Relaxed structures: BaMg4Ge3

One point defect at a time was put into BaMg4Ge3: Mg vacancy; Ge vacancy (8-fold site); Ge interstitial. The perfect cell has 32 atoms. Its lattice was held, and the atoms relaxed.

BaMg4Ge3 (P4/mmm), relaxed in r2SCAN:
{"group": "P4/mmm", "cell": {"a": 4.632, "c": 8.734}, "sites": [["Ba", "1a", 0, 0, 0], ["Ge", "1b", 0, 0, 0.5], ["Ge", "2h", 0.5, 0.5, 0.1482], ["Mg", "4i", 0, 0.5, 0.319]]}

BaMg4Ge3 (P4/mmm), relaxed in PBEsol:
{"group": "P4/mmm", "cell": {"a": 4.611, "c": 8.677}, "sites": [["Ba", "1a", 0, 0, 0], ["Ge", "1b", 0, 0, 0.5], ["Ge", "2h", 0.5, 0.5, 0.1464], ["Mg", "4i", 0, 0.5, 0.3187]]}

A neutral Mg vacancy in BaMg4Ge3 (P4/mmm), 32-atom cell, relaxed in r2SCAN:
{"group": "Imm2", "cell": {"a": 9.264, "b": 9.264, "c": 17.467}, "sites": [["Ba", "4c", 0.2462, 0, 0.2538], ["Ba", "4c", 0.2468, 0, 0.7492], ["Ge", "4c", 0.2446, 0.5, 0.0018], ["Ge", "4c", 0.2492, 0.5, 0.4993], ["Ge", "4d", 0, 0.2492, 0.6767], ["Ge", "4d", 0, 0.2503, 0.3213], ["Ge", "4d", 0, 0.251, 0.824], ["Ge", "4d", 0, 0.2518, 0.1782], ["Mg", "2a", 0, 0, 0.0903], ["Mg", "2a", 0, 0, 0.5781], ["Mg", "2a", 0, 0, 0.91], ["Mg", "2b", 0, 0.5, 0.089], ["Mg", "2b", 0, 0.5, 0.4078], ["Mg", "2b", 0, 0.5, 0.5913], ["Mg", "2b", 0, 0.5, 0.9126], ["Mg", "8e", 0.2417, 0.2425, 0.4109], ["Mg", "8e", 0.2492, 0.2513, 0.0899]]}

A neutral Mg vacancy in BaMg4Ge3 (P4/mmm), 32-atom cell, relaxed in PBEsol:
{"group": "Imm2", "cell": {"a": 9.222, "b": 9.222, "c": 17.355}, "sites": [["Ba", "4c", 0.247, 0, 0.2532], ["Ba", "4c", 0.248, 0, 0.7492], ["Ge", "4c", 0.246, 0.5, 0.0013], ["Ge", "4c", 0.2492, 0.5, 0.4992], ["Ge", "4d", 0, 0.2453, 0.3219], ["Ge", "4d", 0, 0.2482, 0.6773], ["Ge", "4d", 0, 0.2508, 0.8232], ["Ge", "4d", 0, 0.252, 0.1791], ["Mg", "2a", 0, 0, 0.0908], ["Mg", "2a", 0, 0, 0.579], ["Mg", "2a", 0, 0, 0.9098], ["Mg", "2b", 0, 0.5, 0.0891], ["Mg", "2b", 0, 0.5, 0.4068], ["Mg", "2b", 0, 0.5, 0.5912], ["Mg", "2b", 0, 0.5, 0.9121], ["Mg", "8e", 0.2425, 0.2433, 0.4106], ["Mg", "8e", 0.2487, 0.2512, 0.0901]]}

A neutral Ge vacancy (8-fold site) in BaMg4Ge3 (P4/mmm), 32-atom cell, relaxed in r2SCAN:
{"group": "I4/mmm", "cell": {"a": 9.264, "c": 17.467}, "sites": [["Ba", "4d", 0, 0.5, 0.25], ["Ba", "4e", 0, 0, 0.2516], ["Ge", "2b", 0, 0, 0.5], ["Ge", "4c", 0, 0.5, 0], ["Ge", "16m", 0.2492, 0.2492, 0.1753], ["Mg", "16n", 0, 0.2466, 0.0891], ["Mg", "16n", 0, 0.2515, 0.4105]]}

A neutral Ge vacancy (8-fold site) in BaMg4Ge3 (P4/mmm), 32-atom cell, relaxed in PBEsol:
{"group": "I4/mmm", "cell": {"a": 9.222, "c": 17.355}, "sites": [["Ba", "4d", 0, 0.5, 0.25], ["Ba", "4e", 0, 0, 0.2518], ["Ge", "2b", 0, 0, 0.5], ["Ge", "4c", 0, 0.5, 0], ["Ge", "16m", 0.2493, 0.2493, 0.1763], ["Mg", "16n", 0, 0.2455, 0.0894], ["Mg", "16n", 0, 0.2516, 0.4102]]}

A neutral Ge interstitial in BaMg4Ge3 (P4/mmm), 32-atom cell, relaxed in r2SCAN:
{"group": "I4/mmm", "cell": {"a": 9.264, "c": 17.467}, "sites": [["Ba", "8f", 0.25, 0.25, 0.25], ["Ge", "2b", 0, 0, 0.5], ["Ge", "4e", 0, 0, 0.1704], ["Ge", "4e", 0, 0, 0.3206], ["Ge", "8g", 0, 0.5, 0.1761], ["Ge", "8h", 0.2494, 0.2494, 0.5], ["Mg", "16n", 0, 0.2495, 0.0895], ["Mg", "16n", 0, 0.2499, 0.407]]}

A neutral Ge interstitial in BaMg4Ge3 (P4/mmm), 32-atom cell, relaxed in PBEsol:
{"group": "I4/mmm", "cell": {"a": 9.222, "c": 17.355}, "sites": [["Ba", "8f", 0.25, 0.25, 0.25], ["Ge", "2b", 0, 0, 0.5], ["Ge", "4e", 0, 0, 0.1723], ["Ge", "4e", 0, 0, 0.3207], ["Ge", "8g", 0, 0.5, 0.177], ["Ge", "8h", 0.2485, 0.2485, 0.5], ["Mg", "16n", 0, 0.2491, 0.0897], ["Mg", "16n", 0, 0.2514, 0.4064]]}
